Relaxed structures: Pd2AuCu3

In Pd2AuCu3, one Pd atom in 8 was replaced by Fe, Zn or Pt. All runs used one cell of 24 atoms, in which the atoms and the lattice relaxed.

Pd2AuCu3 (P4/mmm), relaxed in PBEsol:
{"group": "P4/mmm", "cell": {"a": 3.024, "c": 8.764}, "sites": [["Au", "1b", 0, 0, 0.5], ["Cu", "1c", 0.5, 0.5, 0], ["Cu", "2h", 0.5, 0.5, 0.326], ["Pd", "2g", 0, 0, 0.1638]]}

Pd2AuCu3 (P4/mmm), relaxed in HSE06:
{"group": "P4/mmm", "cell": {"a": 3.065, "c": 8.865}, "sites": [["Au", "1b", 0, 0, 0.5], ["Cu", "1c", 0.5, 0.5, 0], ["Cu", "2h", 0.5, 0.5, 0.3255], ["Pd", "2g", 0, 0, 0.1641]]}

Fe substituting for Pd in Pd2AuCu3 (P4/mmm), 1 in 8, spin-polarized, relaxed in r2SCAN:
{"group": "I4mm", "cell": {"a": 6.122, "c": 17.366}, "sites": [["Au", "2a", 0, 0, 0.2509], ["Au", "2a", 0, 0, 0.748], ["Au", "4b", 0, 0.5, 0.2499], ["Cu", "8c", 0.243, 0.243, 0.1613], ["Cu", "8c", 0.2473, 0.2473, 0.8374], ["Cu", "8c", 0.249, 0.249, 0.5014], ["Fe", "2a", 0, 0, 0.077], ["Pd", "2a", 0, 0, 0.4177], ["Pd", "2a", 0, 0, 0.5836], ["Pd", "2a", 0, 0, 0.922], ["Pd", "4b", 0, 0.5, 0.0818], ["Pd", "4b", 0, 0.5, 0.4185]]}

Fe substituting for Pd in Pd2AuCu3 (P4/mmm), 1 in 8, spin-polarized, relaxed in PBEsol:
{"group": "I4mm", "cell": {"a": 6.059, "c": 17.354}, "sites": [["Au", "2a", 0, 0, 0.252], ["Au", "2a", 0, 0, 0.7471], ["Au", "4b", 0, 0.5, 0.2497], ["Cu", "8c", 0.2417, 0.2417, 0.1612], ["Cu", "8c", 0.2471, 0.2471, 0.8372], ["Cu", "8c", 0.2495, 0.2495, 0.0017], ["Fe", "2a", 0, 0, 0.0775], ["Pd", "2a", 0, 0, 0.4184], ["Pd", "2a", 0, 0, 0.5836], ["Pd", "2a", 0, 0, 0.921], ["Pd", "4b", 0, 0.5, 0.0818], ["Pd", "4b", 0, 0.5, 0.4186]]}

Zn substituting for Pd in Pd2AuCu3 (P4/mmm), 1 in 8, relaxed in r2SCAN:
{"group": "I4mm", "cell": {"a": 6.112, "c": 17.422}, "sites": [["Au", "2a", 0, 0, 0.2524], ["Au", "2a", 0, 0, 0.7477], ["Au", "4b", 0, 0.5, 0.2497], ["Cu", "8c", 0.2421, 0.2421, 0.1615], ["Cu", "8c", 0.2471, 0.2471, 0.8374], ["Cu", "8c", 0.249, 0.249, 0.5011], ["Pd", "2a", 0, 0, 0.4182], ["Pd", "2a", 0, 0, 0.5839], ["Pd", "2a", 0, 0, 0.9212], ["Pd", "4b", 0, 0.5, 0.0816], ["Pd", "4b", 0, 0.5, 0.4186], ["Zn", "2a", 0, 0, 0.0769]]}

Zn substituting for Pd in Pd2AuCu3 (P4/mmm), 1 in 8, relaxed in PBEsol:
{"group": "I4mm", "cell": {"a": 6.072, "c": 17.317}, "sites": [["Au", "2a", 0, 0, 0.2524], ["Au", "2a", 0, 0, 0.7477], ["Au", "4b", 0, 0.5, 0.2497], ["Cu", "8c", 0.2425, 0.2425, 0.1618], ["Cu", "8c", 0.2473, 0.2473, 0.8372], ["Cu", "8c", 0.2492, 0.2492, 0.5011], ["Pd", "2a", 0, 0, 0.4182], ["Pd", "2a", 0, 0, 0.5839], ["Pd", "2a", 0, 0, 0.9207], ["Pd", "4b", 0, 0.5, 0.0817], ["Pd", "4b", 0, 0.5, 0.4186], ["Zn", "2a", 0, 0, 0.0772]]}

Pt substituting for Pd in Pd2AuCu3 (P4/mmm), 1 in 8, relaxed in r2SCAN:
{"group": "I4mm", "cell": {"a": 6.09, "c": 17.641}, "sites": [["Au", "2a", 0, 0, 0.2508], ["Au", "2a", 0, 0, 0.7493], ["Au", "4b", 0, 0.5, 0.2503], ["Cu", "8c", 0.2492, 0.2492, 0.1628], ["Cu", "8c", 0.2494, 0.2494, 0.8373], ["Cu", "8c", 0.2499, 0.2499, 0.5], ["Pd", "2a", 0, 0, 0.4182], ["Pd", "2a", 0, 0, 0.582], ["Pd", "2a", 0, 0, 0.9182], ["Pd", "4b", 0, 0.5, 0.0819], ["Pd", "4b", 0, 0.5, 0.4178], ["Pt", "2a", 0, 0, 0.0815]]}

Pt substituting for Pd in Pd2AuCu3 (P4/mmm), 1 in 8, relaxed in PBEsol:
{"group": "I4mm", "cell": {"a": 6.045, "c": 17.56}, "sites": [["Au", "2a", 0, 0, 0.2507], ["Au", "2a", 0, 0, 0.7495], ["Au", "4b", 0, 0.5, 0.2503], ["Cu", "8c", 0.2494, 0.2494, 0.837], ["Cu", "8c", 0.2495, 0.2495, 0.1631], ["Cu", "8c", 0.2496, 0.2496, 0.4999], ["Pd", "2a", 0, 0, 0.418], ["Pd", "2a", 0, 0, 0.5821], ["Pd", "2a", 0, 0, 0.9182], ["Pd", "4b", 0, 0.5, 0.0819], ["Pd", "4b", 0, 0.5, 0.4178], ["Pt", "2a", 0, 0, 0.0815]]}

Pt substituting for Pd in Pd2AuCu3 (P4/mmm), 1 in 8, relaxed in HSE06:
{"group": "I4mm", "cell": {"a": 6.126, "c": 17.749}, "sites": [["Au", "2a", 0, 0, 0.2504], ["Au", "2a", 0, 0, 0.7494], ["Au", "4b", 0, 0.5, 0.2503], ["Cu", "8c", 0.2492, 0.2492, 0.1627], ["Cu", "8c", 0.2495, 0.2495, 0.8373], ["Cu", "8c", 0.2499, 0.2499, 0.0001], ["Pd", "2a", 0, 0, 0.418], ["Pd", "2a", 0, 0, 0.5822], ["Pd", "2a", 0, 0, 0.9183], ["Pd", "4b", 0, 0.5, 0.082], ["Pd", "4b", 0, 0.5, 0.4177], ["Pt", "2a", 0, 0, 0.0817]]}
